Crystal record: NbSn2S5Se (Cm)

The starting structure is that of SnS2 (P-3m1), with 1/3 of the Sn replaced by Nb and 1/6 of the S replaced by Se in one ordered arrangement.

How was it computed?
The geometry is from r2SCAN+D3(BJ) (our DFT code, 500 eV cutoff) under symmetry constraints. Values from rVV10 (our DFT code) follow a separate relaxation.

Computing times, on virtual CPUs of a shared AMD EPYC server
Method | k-points | One run
r2SCAN+D3(BJ) (our DFT code) | 9×6×9 | 2 min on 2 CPUs
r2SCAN+D3(BJ) (VASP) | 9×6×9 | not given
rVV10 (our DFT code) | 9×6×9 | 2.8 min on 1 CPU
TM (VASP) | 9×6×9 | not given
r2SCAN (VASP) | 9×6×9 | not given
HSE06+D3(BJ) (our DFT code) | 9×6×9 | 2.1 min on 12 CPUs
One run is the wall time to compute the 9-atom cell from scratch, at fixed geometry with those k-points, plus any analysis of its bands, orbitals and charges, which differs between methods.

The formation energy's elemental references include the S8 molecule. The density of states is a broadened average over interpolated bands, and can be 20% or more from the value at the Fermi level itself. The k-mesh alone can make changes of about 3% in the density of states, so its trend here is hardly resolved.

Where are the atoms?
Monoclinic, Cm (No. 8), with a = 19.497 Å, b = 3.587 Å, c = 5.918 Å, β = 91.2°
S 2a (0.8889, 0, 0.748), 2a (0.2233, 0, 0.761), 2a (0.7842, 0, 0.218), 2a (0.5558, 0, 0.764), 2a (0.1127, 0, 0.263)
Se 2a (0.4356, 0, 0.257)
Nb 2a (0.3309, 0, 0.958)
Sn 2a (0.0022, 0, 0.010), 2a (0.6664, 0, 0.020)

What does the calculation predict?
Property | Method and value
Formation energy (eV/atom) | r2SCAN+D3(BJ) gives −0.726, rVV10 gives −0.632
Volume per atom (Å³) | r2SCAN+D3(BJ) gives 22.99, rVV10 gives 23.82
Bulk modulus (GPa) | rVV10 gives 34
Density of states at E_F (states/eV per atom) | r2SCAN+D3(BJ) gives 0.22, rVV10 gives 0.25
Shear modulus (GPa) | rVV10 gives 18

It has no band gap in r2SCAN+D3(BJ). It has none in HSE06+D3(BJ) either. Local-orbital vdW-DF2 in the program SIESTA disagrees on the volume per atom, giving 26.54 Å³.